Relaxed structures: Zr3Pd4P4

One point defect at a time was put into Zr3Pd4P4: P vacancy (8-fold site); Pd-on-Zr antisite (14-fold site); P interstitial. The perfect cell has 33 atoms. Its lattice was held, and the atoms relaxed.

A neutral P vacancy (8-fold site) in Zr3Pd4P4 (Immm), 33-atom cell, relaxed in r2SCAN:
{"group": "Imm2", "cell": {"a": 10.93, "b": 12.94, "c": 7.467}, "sites": [["P", "2b", 0, 0.5, 0.1738], ["P", "4c", 0.1653, 0, 0.6145], ["P", "4c", 0.1667, 0, 0.0388], ["P", "4d", 0, 0.2449, 0.3662], ["P", "8e", 0.1618, 0.2833, 0.808], ["Pd", "4d", 0, 0.3428, 0.0142], ["Pd", "4d", 0, 0.3815, 0.6394], ["Pd", "8e", 0.1401, 0.1714, 0.1503], ["Pd", "8e", 0.1762, 0.1802, 0.525], ["Zr", "2a", 0, 0, 0.3437], ["Zr", "4c", 0.1799, 0.5, 0.8332], ["Zr", "4d", 0, 0.1194, 0.8224], ["Zr", "8e", 0.1779, 0.3802, 0.3378]]}

A neutral P vacancy (8-fold site) in Zr3Pd4P4 (Immm), 33-atom cell, relaxed in PBEsol:
{"group": "Imm2", "cell": {"a": 10.842, "b": 12.846, "c": 7.384}, "sites": [["P", "2a", 0, 0, 0.5069], ["P", "4c", 0.1633, 0.5, 0.3726], ["P", "4c", 0.1653, 0.5, 0.9531], ["P", "4d", 0, 0.2533, 0.6986], ["P", "8e", 0.1618, 0.216, 0.1403], ["Pd", "4d", 0, 0.1208, 0.9721], ["Pd", "4d", 0, 0.1585, 0.3473], ["Pd", "8e", 0.1417, 0.3272, 0.4832], ["Pd", "8e", 0.175, 0.3208, 0.8561], ["Zr", "2b", 0, 0.5, 0.6795], ["Zr", "4c", 0.1808, 0, 0.1679], ["Zr", "4d", 0, 0.3803, 0.1555], ["Zr", "8e", 0.1801, 0.1189, 0.6716]]}

A neutral Pd-on-Zr antisite (14-fold site) in Zr3Pd4P4 (Immm), 33-atom cell, relaxed in r2SCAN:
33
Lattice="0 -7.4673 0 5.4648 3.7337 6.4702 -5.4648 3.7337 6.4702" pbc="T T T"
Zr -0.038 -3.73 1.526
Pd -1.746 -6.087 2.195
Pd 1.729 -6.049 2.246
Pd -1.746 -1.373 2.195
Pd 1.729 -1.41 2.246
P -0.012 0.004 3.123
P -1.879 -3.73 3.564
P 1.834 -3.73 3.586
Pd -0.033 -2.358 4.279
Pd -0.033 2.366 4.279
Zr -1.87 0.004 4.955
Zr 1.833 0.004 4.963
P -0.045 -1.579 6.48
P -3.701 -1.519 6.48
P 3.586 -1.498 6.48
P -3.701 1.527 6.48
P 3.586 1.506 6.48
P -0.045 1.587 6.48
Pd -5.079 3.738 6.481
Zr -1.948 3.738 6.48
Zr 1.893 3.738 6.481
Zr -1.87 0.004 8.005
Zr 1.833 0.004 7.997
Pd -0.034 -2.358 8.68
Pd -0.034 2.366 8.68
P -1.879 3.738 9.397
P 1.833 3.738 9.373
P -0.012 0.004 9.837
Pd 1.729 1.419 10.713
Pd 1.729 6.056 10.713
Pd -1.746 1.38 10.766
Pd -1.746 6.095 10.766
Zr -0.038 3.738 11.434

A neutral Pd-on-Zr antisite (14-fold site) in Zr3Pd4P4 (Immm), 33-atom cell, relaxed in PBEsol:
33
Lattice="0 -7.3837 0 5.421 3.6919 6.4229 -5.421 3.6919 6.4229" pbc="T T T"
Zr -0.031 -3.688 1.521
Pd -1.751 -6.016 2.173
Pd 1.733 -5.989 2.218
Pd -1.751 -1.36 2.173
Pd 1.733 -1.387 2.218
P -0.014 0.004 3.068
P -1.857 -3.688 3.533
P 1.818 -3.688 3.551
Pd -0.028 -2.322 4.238
Pd -0.028 2.33 4.238
Zr -1.853 0.004 4.92
Zr 1.812 0.004 4.925
P -3.688 -1.483 6.433
P -0.033 -1.542 6.433
P 3.597 -1.45 6.433
P -3.688 1.491 6.433
P -0.033 1.549 6.433
P 3.597 1.458 6.433
Pd -5.129 3.696 6.43
Zr -1.911 3.696 6.433
Zr 1.848 3.696 6.433
Zr -1.853 0.004 7.946
Zr 1.812 0.004 7.94
Pd -0.028 -2.322 8.627
Pd -0.028 2.329 8.627
P -1.857 3.696 9.332
P 1.819 3.696 9.314
P -0.014 0.004 9.799
Pd 1.733 1.395 10.648
Pd 1.733 5.996 10.648
Pd -1.752 1.368 10.692
Pd -1.752 6.023 10.692
Zr -0.031 3.696 11.345

A neutral P interstitial in Zr3Pd4P4 (Immm), 33-atom cell, relaxed in r2SCAN:
{"group": "Imm2", "cell": {"a": 10.93, "b": 12.94, "c": 7.467}, "sites": [["P", "2b", 0, 0.5, 0.4639], ["P", "4c", 0.109, 0, 0.4102], ["P", "4c", 0.1166, 0.5, 0.8921], ["P", "4c", 0.1642, 0, 0.9811], ["P", "4d", 0, 0.2354, 0.6547], ["P", "8e", 0.1661, 0.2744, 0.1613], ["Pd", "4d", 0, 0.3313, 0.338], ["Pd", "4d", 0, 0.3467, 0.9608], ["Pd", "8e", 0.16, 0.1745, 0.8457], ["Pd", "8e", 0.1699, 0.1684, 0.4651], ["Zr", "2a", 0, 0, 0.7157], ["Zr", "4c", 0.181, 0.5, 0.2104], ["Zr", "4d", 0, 0.1229, 0.1569], ["Zr", "8e", 0.1704, 0.3749, 0.6393]]}

A neutral P interstitial in Zr3Pd4P4 (Immm), 33-atom cell, relaxed in PBEsol:
{"group": "Imm2", "cell": {"a": 10.842, "b": 12.846, "c": 7.384}, "sites": [["P", "2b", 0, 0.5, 0.1272], ["P", "4c", 0.1116, 0, 0.063], ["P", "4c", 0.1183, 0.5, 0.5513], ["P", "4c", 0.1631, 0, 0.6393], ["P", "4d", 0, 0.2344, 0.3092], ["P", "8e", 0.1659, 0.2752, 0.8167], ["Pd", "4d", 0, 0.3306, 0.9966], ["Pd", "4d", 0, 0.3464, 0.6174], ["Pd", "8e", 0.1601, 0.1755, 0.5021], ["Pd", "8e", 0.1699, 0.1686, 0.1218], ["Zr", "2a", 0, 0, 0.3706], ["Zr", "4c", 0.1796, 0.5, 0.8718], ["Zr", "4d", 0, 0.1227, 0.8125], ["Zr", "8e", 0.1711, 0.3758, 0.2961]]}
